Relaxed structures: SO2

A uniaxial stress strained SO2 along [010]. Positive strain is tensile. The atoms and the rest of the lattice relaxed, so that the only stress is the imposed one.

SO2 (Aea2), -2% uniaxial strain along [010], relaxed in HSE06+D3 (VASP):
{"group": "Aea2", "cell": {"a": 6.147, "b": 5.835, "c": 6.3}, "sites": [["O", "8b", 0.1347, 0.3479, 0.3821], ["S", "4a", 0, 0, 0.9999]]}

SO2 (Aea2), -2% uniaxial strain along [010], relaxed in rev-vdW-DF2 (VASP):
{"group": "Aea2", "cell": {"a": 5.985, "b": 5.67, "c": 6.057}, "sites": [["O", "8b", 0.1411, 0.3416, 0.379], ["S", "4a", 0, 0, 0.006]]}

SO2 (Aea2), -2% uniaxial strain along [010], relaxed in r2SCAN+D3(BJ) (VASP):
{"group": "Aea2", "cell": {"a": 5.895, "b": 5.663, "c": 6.015}, "sites": [["O", "8b", 0.1431, 0.3441, 0.3793], ["S", "4a", 0, 0, 0.0055]]}

SO2 (Aea2), -1% uniaxial strain along [010], relaxed in HSE06+D3 (VASP):
{"group": "Aea2", "cell": {"a": 6.121, "b": 5.895, "c": 6.29}, "sites": [["O", "8b", 0.1354, 0.3495, 0.382], ["S", "4a", 0, 0, 0]]}

SO2 (Aea2), -1% uniaxial strain along [010], relaxed in rev-vdW-DF2 (VASP):
{"group": "Aea2", "cell": {"a": 5.959, "b": 5.728, "c": 6.045}, "sites": [["O", "8b", 0.1415, 0.343, 0.3789], ["S", "4a", 0, 0, 0.0061]]}

SO2 (Aea2), -1% uniaxial strain along [010], relaxed in r2SCAN+D3(BJ) (VASP):
{"group": "Aea2", "cell": {"a": 5.872, "b": 5.721, "c": 6.001}, "sites": [["O", "8b", 0.1434, 0.3453, 0.3792], ["S", "4a", 0, 0, 0.0056]]}

SO2 (Aea2), +1% uniaxial strain along [010], relaxed in HSE06+D3 (VASP):
{"group": "Aea2", "cell": {"a": 6.078, "b": 6.014, "c": 6.261}, "sites": [["O", "8b", 0.1378, 0.3537, 0.3819], ["S", "4a", 0, 0, 0.0003]]}

SO2 (Aea2), +1% uniaxial strain along [010], relaxed in rev-vdW-DF2 (VASP):
{"group": "Aea2", "cell": {"a": 5.915, "b": 5.844, "c": 6.024}, "sites": [["O", "8b", 0.1422, 0.3457, 0.3788], ["S", "4a", 0, 0, 0.0064]]}

SO2 (Aea2), +1% uniaxial strain along [010], relaxed in r2SCAN+D3(BJ) (VASP):
{"group": "Aea2", "cell": {"a": 5.83, "b": 5.836, "c": 5.978}, "sites": [["O", "8b", 0.1436, 0.3475, 0.3791], ["S", "4a", 0, 0, 0.0059]]}

SO2 (Aea2), +2% uniaxial strain along [010], relaxed in HSE06+D3 (VASP):
{"group": "Aea2", "cell": {"a": 6.054, "b": 6.074, "c": 6.261}, "sites": [["O", "8b", 0.137, 0.354, 0.3819], ["S", "4a", 0, 0, 0.0003]]}

SO2 (Aea2), +2% uniaxial strain along [010], relaxed in rev-vdW-DF2 (VASP):
{"group": "Aea2", "cell": {"a": 5.894, "b": 5.901, "c": 6.016}, "sites": [["O", "8b", 0.1423, 0.3468, 0.3788], ["S", "4a", 0, 0, 0.0065]]}

SO2 (Aea2), +2% uniaxial strain along [010], relaxed in r2SCAN+D3(BJ) (VASP):
{"group": "Aea2", "cell": {"a": 5.816, "b": 5.894, "c": 5.966}, "sites": [["O", "8b", 0.1435, 0.3485, 0.379], ["S", "4a", 0, 0, 0.006]]}

SO2 (Aea2), +2% uniaxial strain along [010], other dimensions held, relaxed in HSE06+D3 (VASP):
{"group": "Aea2", "cell": {"a": 6.099, "b": 6.074, "c": 6.276}, "sites": [["O", "8b", 0.1358, 0.3538, 0.382], ["S", "4a", 0, 0, 0.0001]]}

SO2 (Aea2), +2% uniaxial strain along [010], other dimensions held, relaxed in rev-vdW-DF2 (VASP):
{"group": "Aea2", "cell": {"a": 5.937, "b": 5.901, "c": 6.034}, "sites": [["O", "8b", 0.1413, 0.3468, 0.3789], ["S", "4a", 0, 0, 0.0061]]}

SO2 (Aea2), +2% uniaxial strain along [010], other dimensions held, relaxed in r2SCAN+D3(BJ) (VASP):
{"group": "Aea2", "cell": {"a": 5.851, "b": 5.894, "c": 5.989}, "sites": [["O", "8b", 0.1427, 0.3485, 0.3792], ["S", "4a", 0, 0, 0.0056]]}

SO2 (Aea2), +2% uniaxial strain along [010], other dimensions held, relaxed in PBEsol+D3(BJ) (SIESTA):
{"group": "Aea2", "cell": {"a": 5.684, "b": 5.679, "c": 5.671}, "sites": [["O", "8b", 0.15, 0.3386, 0.3751], ["S", "4a", 0, 0, 0.0138]]}
